Hexagonal NbW8AlC6 from first principles

This crystal was modelled from TiTa8AlC6 (P-6m2; itself made from Ta4AlC3 by substitution) by replacing Ti by Nb, then replacing Ta by W.

Method
Our DFT code relaxed the cell in r2SCAN, with our DFT code's soft PAW datasets, plane waves to 500 eV, Gaussian smearing of 0.1 eV. A copy was also relaxed with PBE (our DFT code) and the machine-learned potential MACE-MPA-0.

Computing times, on virtual CPUs of a shared Intel Xeon (Granite Rapids) server
Method | k-points | One run
r2SCAN (our DFT code) | 12×12×1 | 2.5 min on 1 CPU
r2SCAN (VASP) | 12×12×1 | not given
PBE (our DFT code) | 12×12×1 | 78 s on 1 CPU
LAK (VASP) | 12×12×1 | not given
MACE-MPA-0 | n/a | under 1 s on 1 CPU
One run is the wall time to compute the 16-atom cell from scratch, at fixed geometry with those k-points, plus any analysis of its bands, orbitals and charges, which differs between methods.

The density of states is a broadened average over interpolated bands, and can be 20% or more from the value at the Fermi level itself. The formation energy's elemental references include diamond-cubic C.

Structure
data_NbW8AlC6
_symmetry_space_group_name_H-M 'P-6m2'
_symmetry_Int_Tables_number 187
_cell_length_a 3.08
_cell_length_b 3.08
_cell_length_c 23.8
_cell_angle_alpha 90
_cell_angle_beta 90
_cell_angle_gamma 120
loop_
_atom_site_label
_atom_site_fract_x
_atom_site_fract_y
_atom_site_fract_z
C1 0.6667 0.3333 0.1381
C2 0.3333 0.6667 0.3543
C3 0 0 0.2455
Al1 0.3333 0.6667 0
Nb1 0.6667 0.3333 0.5
W1 0 0 0.0933
W2 0 0 0.4002
W3 0.3333 0.6667 0.1898
W4 0.6667 0.3333 0.3017

Stability
At 0 K, PBE finds no imaginary vibration at the zone centre. In r2SCAN it is unstable against its elements.

Properties
Property | r2SCAN | PBE | MACE-MPA-0
Formation energy (eV/atom) | 0.162 | 0.139 | 0.079
Volume per atom (Å³) | 12.22 | 12.35 | 11.92
Bulk modulus (GPa) | n/a | 247 | 283
Density of states within 0.4 eV of E_F (states/eV per atom) | 0.53 | 0.58 | n/a
Shear modulus (GPa) | n/a | 66 | 88
Debye temperature from elasticity (K) | n/a | 315 | 362

It has no band gap in r2SCAN, and the states at the Fermi level are mainly W d.